Computed properties of ZnGeSi2P4 (I-4)

This crystal was built from MgGeSi2N4 (I-4; itself made from MgSiN2 by substitution) by replacing N by P, then replacing Mg by Zn.

Method
GPAW relaxed the cell in PBE, with GPAW's PBE PAW data sets, plane waves to 550 eV, Gaussian smearing of 0.1 eV. A copy was also relaxed with the machine-learned potential MACE-MPA-0.

Computing times, on virtual CPUs of a shared server
Method | k-points | One run
PBE (GPAW) | 8×8×8 | 4.5 min on 4 CPUs
MACE-MPA-0 | n/a | under 1 s on 1 CPU
One run is the wall time to compute the 8-atom cell from scratch, at fixed geometry with those k-points, plus any analysis of its bands, orbitals and charges, which differs between methods.

A machine-learned potential finds that this structure, once disturbed, distorts and gains at least 25 meV per atom. The density of states is a broadened average over interpolated bands, and can be 20% or more from the value at the Fermi level itself. The formation energy's elemental references include orthorhombic P.

Structure
The crystal is tetragonal (I-4). Its primitive cell in extended XYZ format, in Å:
8
Lattice="-2.8462 2.8462 4.967 2.8462 -2.8462 4.967 2.8462 2.8462 -4.967" pbc="T T T"
P 1.472 1.258 3.75
P 4.104 1.374 1.217
P 1.374 1.588 -1.217
P -1.258 1.472 6.184
Zn 0 0 0
Si 2.846 0 2.484
Si 0 0 4.967
Ge 0 2.846 2.484

Properties
Method | Formation energy (eV/atom) | Volume per atom (Å³) | Bulk modulus (GPa) | Density of states at E_F (states/eV per atom)
PBE | −0.079 | 20.12 | n/a | 0.24
MACE-MPA-0 | −0.122 | 20.42 | 63 | n/a

It has no band gap in PBE.

Stability
At 0 K, MACE-MPA-0 finds no imaginary vibration in a supercell of 64 atoms.